Relaxed structures: InAl3N4

In InAl3N4, one In atom in 4 was replaced by Zn or Cd. All runs used one cell of 32 atoms, in which the atoms and the lattice relaxed.

Zn substituting for In in InAl3N4 (P3m1), 1 in 4, relaxed in PBE (Quantum ESPRESSO):
{"group": "P3m1", "cell": {"a": 6.397, "c": 10.526}, "sites": [["Al", "1a", 0, 0, 0.4999], ["Al", "1c", "2/3", "1/3", 0.2658], ["Al", "1c", "2/3", "1/3", 0.7347], ["Al", "3d", 0.0013, 0.5006, 0.5007], ["Al", "3d", 0.1645, 0.3289, 0.2631], ["Al", "3d", 0.1654, 0.3308, 0.7377], ["In", "3d", 0.0011, 0.5005, 0.0045], ["N", "1a", 0, 0, 0.2053], ["N", "1a", 0, 0, 0.6803], ["N", "1c", "2/3", "1/3", 0.4466], ["N", "1c", "2/3", "1/3", 0.9141], ["N", "3d", 0.0011, 0.5005, 0.6823], ["N", "3d", 0.159, 0.3181, 0.9182], ["N", "3d", 0.1666, 0.3332, 0.4448], ["N", "3d", 0.5002, 0.0004, 0.2113], ["Zn", "1a", 0, 0, 0.0057]]}

Cd substituting for In in InAl3N4 (P3m1), 1 in 4, relaxed in PBE (Quantum ESPRESSO):
{"group": "P3m1", "cell": {"a": 6.425, "c": 10.638}, "sites": [["Al", "1a", 0, 0, 0.4991], ["Al", "1c", "2/3", "1/3", 0.2655], ["Al", "1c", "2/3", "1/3", 0.7351], ["Al", "3d", 0.1663, 0.3325, 0.2672], ["Al", "3d", 0.1665, 0.333, 0.7339], ["Al", "3d", 0.5, 0, 0.5011], ["Cd", "1a", 0, 0, 0.0145], ["In", "3d", 0.0004, 0.5002, 0.0039], ["N", "1a", 0, 0, 0.2226], ["N", "1a", 0, 0, 0.679], ["N", "1c", "2/3", "1/3", 0.4447], ["N", "1c", "2/3", "1/3", 0.9141], ["N", "3d", 0.0004, 0.5002, 0.2111], ["N", "3d", 0.1677, 0.3354, 0.4466], ["N", "3d", 0.1685, 0.3369, 0.9113], ["N", "3d", 0.5006, 0.0012, 0.68]]}
